Cs4AsI (Imma)

Cs4AsI was built from Cs4AsI (C2/m) by rearranging the As and I atoms into a pattern of space group C2/m.

How was it computed?
The geometry is from r2SCAN (VASP, 450 eV cutoff) under symmetry constraints. Single-point runs followed with the hybrid HSE06 (VASP). Values from PBEsol (GPAW) and the machine-learned potential PET-MAD-S 1.6 follow a separate relaxation.

Computing times, on virtual CPUs of a shared Intel Xeon server
Method | k-points | One run
r2SCAN (VASP) | 3×3×3 | not given
r2SCAN (GPAW) | 3×3×3 | 23 min on 8 CPUs
PBEsol (GPAW) | 3×3×3 | 3.9 min on 8 CPUs
HSE06 (VASP) | 2×2×2 | not given
PET-MAD-S 1.6 | n/a | under 1 s on 1 CPU
One run is the wall time to compute the 24-atom cell from scratch, at fixed geometry with those k-points, plus any analysis of its bands, orbitals and charges, which differs between methods.

Spin-orbit coupling is left out of the properties listed below, though the crystal holds I. The formation energy's elemental references include the I2 molecule.

Where are the atoms?
Orthorhombic, Imma (No. 74), with a = 12.693 Å, b = 17.679 Å, c = 12.546 Å
As 4d (1/4, 1/4, 3/4), 4a (0, 0, 0)
I 4b (0, 0, 1/2), 4c (1/4, 1/4, 1/4)
Cs 16j (0.2388, 0.6230, 0.0260), 8h (0, 0.1118, 0.2308), 8h (0, 0.6370, 0.2426)

What does the calculation predict?
Band gap (eV): r2SCAN gives 0.02, HSE06 gives 0.26, PBEsol gives 0.00
Formation energy (eV/atom): r2SCAN gives −0.901, PBEsol gives −0.764, PET-MAD-S 1.6 gives −0.902
Volume per atom (Å³): r2SCAN gives 58.66, PBEsol gives 55.51, PET-MAD-S 1.6 gives 58.55
Bulk modulus (GPa): PET-MAD-S 1.6 gives 8

The r2SCAN gap is so narrow that the bands may be crossed or inverted.

What is known of its stability?
At 0 K, PBEsol finds no imaginary vibration at the zone centre. In r2SCAN another ordering, of space group P4/mmm, lies 9 meV/atom lower.